Monoclinic Mg5Pd6Sn from first principles

The starting structure is a calculated one from the Alexandria database (agm006088852).

The geometry is from r2SCAN (our DFT code, 500 eV cutoff) under symmetry constraints. Single-point runs followed with the hybrid HSE06 (our DFT code). Values from PBEsol (our DFT code) follow a separate relaxation.

Computing times, on virtual CPUs of a shared AMD EPYC server
Method | k-points | One run
r2SCAN (our DFT code) | 7×5×5 | 96 s on 1 CPU
r2SCAN (VASP) | 7×5×5 | not given
PBEsol (our DFT code) | 7×5×5 | 71 s on 1 CPU
r2SCAN+rVV10 (our DFT code) | 7×5×5 | 76 s on 1 CPU
HSE06 (our DFT code) | 7×5×5 | 1.8 min on 8 CPUs
HSE03 (our DFT code) | 7×5×5 | 72 s on 8 CPUs
One run is the wall time to compute the 12-atom cell from scratch, at fixed geometry with those k-points, plus any analysis of its bands, orbitals and charges, which differs between methods.

HSE06 tends to make a metal's bands too wide and its moments too large, so a GGA is often nearer to measurement. The density of states is a broadened average over interpolated bands, and can be 20% or more from the value at the Fermi level itself.

Monoclinic, P2/m (No. 10), with a = 4.448 Å, b = 6.501 Å, c = 6.994 Å, β = 107.6°
Mg 1a (0, 0, 0), 2m (0.333, 0, 0.666), 2n (0.331, 1/2, 0.663)
Pd 2j (1/2, 0.247, 0), 4o (0.167, 0.250, 0.334)
Sn 1b (0, 1/2, 0)

Formation energy (eV/atom): r2SCAN gives −0.706, PBEsol gives −0.700
Volume per atom (Å³): r2SCAN gives 16.07, PBEsol gives 15.86
Density of states within 0.4 eV of E_F (states/eV per atom): r2SCAN gives 0.37, HSE06 gives 0.32, PBEsol gives 0.39
Highest phonon at Γ (cm⁻¹): PBEsol gives 292

It has no band gap in r2SCAN. It has none in HSE06 or HSE03 either.

The machine-learned potential SevenNet-0 relaxes the crystal into a higher symmetry, or very nearly so.